Crystal record: CaIn2Sn (P4/mmm)

CaIn2Sn was modelled from CaPb3 (Pm-3m) by replacing 33.3% of the Pb by Sn in an ordered pattern, then replacing Pb by In.

Method
We optimised the atoms and lattice with plane-wave r2SCAN in VASP, keeping the symmetry. For comparison we relaxed it with PBEsol (VASP) and the machine-learned potential PET-OMAD-S.

Computing times, on virtual CPUs of a shared Intel Xeon server
Method | k-points | One run
r2SCAN (VASP) | 8×8×8 | not given
r2SCAN (GPAW) | 8×8×8 | 2.3 min on 4 CPUs
PBEsol (VASP) | 8×8×8 | not given
PET-OMAD-S | n/a | under 1 s on 1 CPU
One run is the wall time to compute the 4-atom cell from scratch, at fixed geometry with those k-points, plus any analysis of its bands, orbitals and charges, which differs between methods.

The Fermi velocity is from interpolated bands, which at times puts it 10 to 20% too low. The density of states is a broadened average over interpolated bands, and can be 20% or more from the value at the Fermi level itself.

Properties
Formation energy (eV/atom): r2SCAN gives −0.401, PBEsol gives −0.407, PET-OMAD-S gives −0.416
Volume per atom (Å³): r2SCAN gives 26.15, PBEsol gives 25.26, PET-OMAD-S gives 25.09
Bulk modulus (GPa): PET-OMAD-S gives 45
Density of states at E_F (states/eV per atom): r2SCAN gives 0.46, PBEsol gives 0.47
Mean Fermi velocity (10⁵ m/s): r2SCAN gives 7.6, PBEsol gives 7.3

It has no band gap in r2SCAN. With 10×10×10 k-points in place of 8×8×8, r2SCAN gives a mean Fermi velocity of 8.4 × 10⁵ m/s.

Stability
At 0 K, PET-OMAD-S finds no imaginary vibration in a supercell of 32 atoms.

Structure
The crystal is tetragonal (P4/mmm). Its primitive cell in extended XYZ format, in Å:
4
Lattice="4.8292 0 0 0 4.6543 0 0 0 4.6543" pbc="T T T"
Ca 0 0 0
Sn 0 2.327 2.327
In 2.415 2.327 0
In 2.415 0 2.327